Computed properties of Cu7In (Fm-3m)

Cu7In was derived from Pt7In (Fm-3m) by replacing Pt by Cu.

How was it computed?
Our DFT code relaxed the cell in r2SCAN, with our DFT code's soft PAW datasets, plane waves to 500 eV, Gaussian smearing of 0.1 eV. A copy was also relaxed with the hybrid HSE06 (our DFT code) and PBEsol (our DFT code).

Computing times, on virtual CPUs of a shared AMD EPYC server
Method | k-points | One run
r2SCAN (our DFT code) | 8×8×8 | 31 s on 1 CPU
PBEsol (our DFT code) | 8×8×8 | 16 s on 1 CPU
revTPSS (VASP) | 8×8×8 | not given
mBEEF (VASP) | 8×8×8 | not given
HSE06 (our DFT code) | 7×7×7 | 34 s on 8 CPUs
One run is the wall time to compute the 8-atom cell from scratch, at fixed geometry with those k-points, plus any analysis of its bands, orbitals and charges, which differs between methods.

The resistivity is only the part that phonons cause in a perfect, ordered crystal, by the Boltzmann equation with harmonic phonons and no thermal expansion. In tests, half of 74 compounds measured 1.1 to 2 times r2SCAN's value, or 1.2 to 2.1 times PBEsol's, in part from their defects. A quarter measured more, carbides often several times as much, and a few about a third less than was computed. HSE06 tends to make a metal's bands too wide and its moments too large, so a GGA is often nearer to measurement. The density of states is a broadened average over interpolated bands, and can be 20% or more from the value at the Fermi level itself.

Where are the atoms?
The crystal is cubic, Fm-3m (No. 225), with a = 7.405 Å. Its sites are In 4b (0, 0, 1/2); Cu 4a (0, 0, 0), 24d (0, 1/4, 1/4).

What is known of its stability?
At 0 K, r2SCAN finds no imaginary vibration in a supercell of 64 atoms. In r2SCAN it is unstable against its elements.

What does the calculation predict?
Property | r2SCAN | HSE06 | PBEsol
Formation energy (eV/atom) | 0.043 | 0.001 | 0.043
Volume per atom (Å³) | 12.69 | 13.21 | 12.52
Resistivity from phonons at 300 K (mean over directions), in μΩ cm | 3.9 | n/a | 3.8
Bulk modulus (GPa) | n/a | 116 | 147
Density of states at E_F (states/eV per atom) | 0.23 | 0.16 | 0.24
Highest phonon at Γ (cm⁻¹) | n/a | n/a | 264

It has no band gap in r2SCAN, and the states at the Fermi level are mainly Cu s, Cu d and In p. It has none in HSE06 either.